Relaxed structures: GaAlN2

In GaAlN2, every Ga atom was replaced by B, Sc or In. Each began in the structure of GaAlN2, and the atoms and the lattice relaxed within its symmetry.

InAlN2 (Cm), held on the lattice of GaAlN2, relaxed in PBEsol (VASP):
{"group": "Cm", "cell": {"a": 11.55, "b": 3.148, "c": 5.444, "beta": 118.09}, "sites": [["Al", "2a", 0.2599, 0.5, 0.43], ["Al", "2a", 0.4916, 0, 0.828], ["In", "2a", 0.0087, 0, 0.3281], ["In", "2a", 0.238, 0, 0.914], ["N", "2a", 0.0373, 0, 0.7298], ["N", "2a", 0.0813, 0.5, 0.2079], ["N", "2a", 0.3105, 0, 0.6323], ["N", "2a", 0.3127, 0.5, 0.1699]]}
